Orthorhombic In3BP2Sb2 from first principles

This crystal was built from In3AlAs2Sb2 (Pmm2; itself made from InSb by substitution) by replacing As by P, then replacing Al by B.

How was it computed?
Our DFT code relaxed the cell in r2SCAN, with our DFT code's soft PAW datasets, plane waves to 500 eV, Gaussian smearing of 0.02 eV. A copy was also relaxed with PBEsol (our DFT code) and the machine-learned potential PET-MAD-S 1.6.

Computing times, on virtual CPUs of a shared AMD EPYC server
Method | k-points | One run
r2SCAN (our DFT code) | 6×6×2 | 44 s on 1 CPU
r2SCAN (VASP) | 6×6×2 | not given
PBEsol (our DFT code) | 6×6×2 | 22 s on 1 CPU
HSE06 (VASP) | 3×3×1 | not given
PET-MAD-S 1.6 | n/a | under 1 s on 1 CPU
One run is the wall time to compute the 8-atom cell from scratch, at fixed geometry with those k-points, plus any analysis of its bands, orbitals and charges, which differs between methods.

A machine-learned potential finds that this structure, once disturbed, distorts and gains at least 60 meV per atom. The formation energy's elemental references include orthorhombic P.

Where are the atoms?
The crystal is orthorhombic (Pmm2). Its primitive cell in extended XYZ format, in Å:
8
Lattice="4.1522 0 0 0 4.0625 0 0 0 12.2538" pbc="T T T"
B 2.076 2.031 3.39
P 2.076 0 4.318
P 0 2.031 7.366
In 0 0 0.272
In 0 0 5.812
In 2.076 2.031 8.826
Sb 2.076 0 10.734
Sb 0 2.031 2.171

B has 2 P at 2.23 and 2 Sb at 2.41 Å.

What does the calculation predict?
Property | Method and value
Formation energy (eV/atom) | r2SCAN gives 0.053, PBEsol gives 0.164, PET-MAD-S 1.6 gives 0.039
Volume per atom (Å³) | r2SCAN gives 25.84, PBEsol gives 25.29, PET-MAD-S 1.6 gives 25.64
Highest TO phonon at Γ (cm⁻¹) | r2SCAN gives 473, PBEsol gives 466, PET-MAD-S 1.6 gives 494

It has no band gap in r2SCAN.

What is known of its stability?
At 0 K, r2SCAN finds it unstable, with imaginary vibration at the zone centre (down to 217i cm⁻¹). In r2SCAN it is unstable against its elements.